Relaxed structures: NaMn2InTe4

In NaMn2InTe4, every Te atom was replaced by S or Se. Each began in the structure of NaMn2InTe4, and the atoms and the lattice relaxed within its symmetry.

NaMn2InTe4 (I-42m), spin-polarized, relaxed in PBE+U (VASP):
{"group": "I-42m", "cell": {"a": 6.763, "c": 12.738}, "sites": [["In", "2b", 0, 0, 0.5], ["Mn", "4d", 0, 0.5, 0.25], ["Na", "2a", 0, 0, 0], ["Te", "8i", 0.2364, 0.2364, 0.3657]]}

NaMn2InTe4 (I-42m), spin-polarized, relaxed in optB88-vdW (SIESTA):
{"group": "I-42m", "cell": {"a": 6.616, "c": 12.59}, "sites": [["In", "2b", 0, 0, 0.5], ["Mn", "4d", 0, 0.5, 0.25], ["Na", "2a", 0, 0, 0], ["Te", "8i", 0.2411, 0.2411, 0.361]]}

NaMn2InS4 (I-42m), spin-polarized, relaxed in PBE+U (VASP):
{"group": "I-42m", "cell": {"a": 5.979, "c": 11.252}, "sites": [["In", "2b", 0, 0, 0.5], ["Mn", "4d", 0, 0.5, 0.25], ["Na", "2a", 0, 0, 0], ["S", "8i", 0.2337, 0.2337, 0.365]]}

NaMn2InS4 (I-42m), spin-polarized, relaxed in optB88-vdW (SIESTA):
{"group": "I-42m", "cell": {"a": 5.836, "c": 11.158}, "sites": [["In", "2b", 0, 0, 0.5], ["Mn", "4d", 0, 0.5, 0.25], ["Na", "2a", 0, 0, 0], ["S", "8i", 0.2382, 0.2382, 0.3589]]}

NaMn2InSe4 (I-42m), spin-polarized, relaxed in PBE+U (VASP):
{"group": "I-42m", "cell": {"a": 6.285, "c": 11.791}, "sites": [["In", "2b", 0, 0, 0.5], ["Mn", "4d", 0, 0.5, 0.25], ["Na", "2a", 0, 0, 0], ["Se", "8i", 0.2354, 0.2354, 0.3656]]}

NaMn2InSe4 (I-42m), spin-polarized, relaxed in optB88-vdW (SIESTA):
{"group": "I-42m", "cell": {"a": 6.169, "c": 11.635}, "sites": [["In", "2b", 0, 0, 0.5], ["Mn", "4d", 0, 0.5, 0.25], ["Na", "2a", 0, 0, 0], ["Se", "8i", 0.2396, 0.2396, 0.3608]]}
